Relaxed structures: Ta2MoN3

Films of Ta2MoN3 with (11-20) faces were cut to different thicknesses. Each has the bulk's composition, and bare surfaces. The in-plane lattice was held at the bulk's, and all atoms relaxed.

The (11-20) surface of Ta2MoN3 (P-6m2), 4.4 Å film, relaxed in r2SCAN:
18
Lattice="8.5642 0 0 0 5.063 0 0 0 15.9082" pbc="T T F"
Ta 1.472 2.656 6.569
Ta 7.093 2.656 6.569
N 0 4.108 6.611
N 2.823 4.164 6.602
N 5.741 4.164 6.602
Mo 4.282 2.665 6.772
Mo 4.282 0 7.954
N 0 1.635 7.954
N 2.726 1.608 7.954
N 5.838 1.608 7.954
Ta 1.416 5.007 7.954
Ta 7.148 5.007 7.954
Mo 4.282 2.665 9.136
Ta 1.472 2.656 9.339
Ta 7.093 2.656 9.339
N 0 4.108 9.297
N 2.823 4.164 9.306
N 5.741 4.164 9.306

The (11-20) surface of Ta2MoN3 (P-6m2), 4.4 Å film, relaxed in PBEsol:
18
Lattice="8.5248 0 0 0 5.0364 0 0 0 15.9082" pbc="T T F"
Ta 1.46 2.633 6.581
Ta 7.065 2.633 6.581
N 0 4.085 6.618
N 2.832 4.138 6.616
N 5.693 4.138 6.616
Mo 4.262 2.649 6.746
N 0 1.638 7.954
N 2.764 1.615 7.954
N 5.761 1.615 7.954
Ta 1.416 4.992 7.954
Mo 4.262 5.031 7.954
Ta 7.109 4.992 7.954
Mo 4.262 2.649 9.162
Ta 1.46 2.633 9.327
Ta 7.065 2.633 9.327
N 0 4.085 9.29
N 2.832 4.138 9.292
N 5.693 4.138 9.292

The (11-20) surface of Ta2MoN3 (P-6m2), 5.8 Å film, relaxed in r2SCAN:
24
Lattice="8.5642 0 0 0 5.063 0 0 0 17.3623" pbc="T T F"
Ta 1.472 2.652 6.575
Ta 7.092 2.652 6.575
N 0 4.085 6.624
N 2.857 4.145 6.628
N 5.707 4.145 6.628
Mo 4.282 2.67 6.734
Mo 4.282 0.011 7.921
N 0 1.671 7.892
N 2.821 1.657 7.921
N 5.743 1.657 7.921
Ta 1.432 5.048 7.915
Ta 7.133 5.048 7.915
Ta 1.432 2.517 9.448
Mo 4.282 2.543 9.442
Ta 7.133 2.517 9.448
N 2.821 4.188 9.441
N 5.743 4.188 9.441
N 0 4.202 9.47
Mo 4.282 0.139 10.628
N 0 1.554 10.738
N 2.857 1.613 10.734
N 5.707 1.613 10.734
Ta 1.472 0.121 10.787
Ta 7.092 0.121 10.787

The (11-20) surface of Ta2MoN3 (P-6m2), 5.8 Å film, relaxed in PBEsol:
24
Lattice="8.5248 0 0 0 5.0364 0 0 0 17.3623" pbc="T T F"
Ta 1.453 2.627 6.585
Ta 7.072 2.627 6.585
N 0 4.067 6.638
N 2.856 4.113 6.638
N 5.668 4.113 6.638
Mo 4.262 2.644 6.738
Mo 4.262 0.011 7.918
N 0 1.676 7.915
N 2.827 1.659 7.943
N 5.698 1.659 7.943
Ta 1.428 5.029 7.912
Ta 7.097 5.029 7.912
Ta 1.428 2.511 9.45
Mo 4.262 2.529 9.444
Ta 7.097 2.511 9.45
N 0 4.194 9.448
N 2.827 4.178 9.419
N 5.698 4.178 9.419
Mo 4.262 0.126 10.624
N 0 1.549 10.724
N 2.856 1.595 10.724
N 5.668 1.595 10.724
Ta 1.453 0.109 10.778
Ta 7.072 0.109 10.778

The (11-20) surface of Ta2MoN3 (P-6m2), 7.3 Å film, relaxed in r2SCAN:
30
Lattice="8.5642 0 0 0 5.063 0 0 0 18.8164" pbc="T T F"
Ta 1.47 2.644 6.562
Ta 7.094 2.644 6.562
N 0 4.08 6.624
N 2.872 4.143 6.632
N 5.692 4.143 6.632
Mo 4.282 2.661 6.697
Mo 4.282 0.01 7.949
N 0 1.664 7.908
Ta 1.443 5.054 7.901
Ta 7.121 5.054 7.901
N 2.863 1.665 7.956
N 5.701 1.665 7.956
Ta 1.437 2.531 9.408
Mo 4.282 2.513 9.408
Ta 7.127 2.531 9.408
N 0 4.239 9.408
N 2.851 4.232 9.408
N 5.713 4.232 9.408
Mo 4.282 0.01 10.867
N 0 1.664 10.908
N 2.863 1.665 10.86
N 5.701 1.665 10.86
Ta 1.443 5.054 10.915
Ta 7.121 5.054 10.915
Mo 4.282 2.661 12.12
N 0 4.08 12.193
N 2.872 4.143 12.185
N 5.692 4.143 12.185
Ta 1.47 2.644 12.254
Ta 7.094 2.644 12.254

The (11-20) surface of Ta2MoN3 (P-6m2), 7.3 Å film, relaxed in PBEsol:
30
Lattice="8.5248 0 0 0 5.0364 0 0 0 18.8164" pbc="T T F"
Ta 1.455 2.622 6.574
Ta 7.07 2.622 6.574
N 0 4.063 6.641
N 2.867 4.115 6.649
N 5.658 4.115 6.649
Mo 4.262 2.639 6.711
N 0 1.664 7.927
Ta 1.436 5.031 7.907
Ta 7.089 5.031 7.907
Mo 4.262 0.008 7.956
N 2.856 1.659 7.97
N 5.669 1.659 7.97
Ta 1.431 2.523 9.408
Mo 4.262 2.504 9.408
Ta 7.094 2.523 9.408
N 0 4.222 9.408
N 2.847 4.215 9.408
N 5.678 4.215 9.408
N 2.856 1.659 10.847
N 5.669 1.659 10.847
Mo 4.262 0.008 10.86
N 0 1.664 10.889
Ta 1.436 5.031 10.909
Ta 7.089 5.031 10.909
Mo 4.262 2.639 12.105
Ta 1.455 2.622 12.242
Ta 7.07 2.622 12.242
N 0 4.063 12.176
N 2.867 4.115 12.168
N 5.658 4.115 12.168

The (11-20) surface of Ta2MoN3 (P-6m2), 8.7 Å film, relaxed in r2SCAN:
36
Lattice="8.5642 0 0 0 5.063 0 0 0 20.2705" pbc="T T F"
Ta 1.467 2.644 6.552
Ta 7.097 2.644 6.552
N 0 4.087 6.617
N 2.877 4.142 6.621
N 5.687 4.142 6.621
Mo 4.282 2.658 6.711
Mo 4.282 0.012 7.939
N 0 1.667 7.91
Ta 1.446 5.056 7.889
Ta 7.118 5.056 7.889
N 2.864 1.666 7.959
N 5.7 1.666 7.959
Ta 1.437 2.532 9.404
Ta 7.127 2.532 9.404
N 0 4.225 9.409
N 2.862 4.22 9.417
N 5.702 4.22 9.417
Mo 4.282 2.525 9.45
Mo 4.282 5.056 10.82
Ta 1.437 0.001 10.866
Ta 7.127 0.001 10.866
N 0 1.694 10.862
N 2.862 1.688 10.853
N 5.702 1.688 10.853
Mo 4.282 2.543 12.331
N 2.864 4.198 12.311
N 5.7 4.198 12.311
Ta 1.446 2.524 12.381
Ta 7.118 2.524 12.381
N 0 4.199 12.361
Mo 4.282 0.127 13.559
N 2.877 1.61 13.65
N 5.687 1.61 13.65
Ta 1.467 0.112 13.719
Ta 7.097 0.112 13.719
N 0 1.555 13.653

The (11-20) surface of Ta2MoN3 (P-6m2), 8.7 Å film, relaxed in PBEsol:
36
Lattice="8.5248 0 0 0 5.0364 0 0 0 20.2705" pbc="T T F"
Ta 1.453 2.622 6.569
Ta 7.071 2.622 6.569
N 0 4.066 6.636
N 2.871 4.113 6.642
N 5.654 4.113 6.642
Mo 4.262 2.637 6.734
Mo 4.262 0.011 7.948
N 0 1.667 7.933
Ta 1.439 5.031 7.898
Ta 7.086 5.031 7.898
N 2.854 1.659 7.977
N 5.671 1.659 7.977
Ta 1.43 2.523 9.409
Ta 7.095 2.523 9.409
N 0 4.208 9.409
N 2.855 4.202 9.417
N 5.67 4.202 9.417
Mo 4.262 2.512 9.451
Mo 4.262 5.03 10.819
Ta 1.43 0.005 10.861
Ta 7.095 0.005 10.861
N 0 1.69 10.861
N 2.855 1.684 10.853
N 5.67 1.684 10.853
Mo 4.262 2.53 12.322
N 0 4.186 12.338
N 2.854 4.177 12.294
N 5.671 4.177 12.294
Ta 1.439 2.513 12.372
Ta 7.086 2.513 12.372
Mo 4.262 0.119 13.537
N 0 1.547 13.634
N 2.871 1.595 13.629
N 5.654 1.595 13.629
Ta 1.453 0.103 13.702
Ta 7.071 0.103 13.702
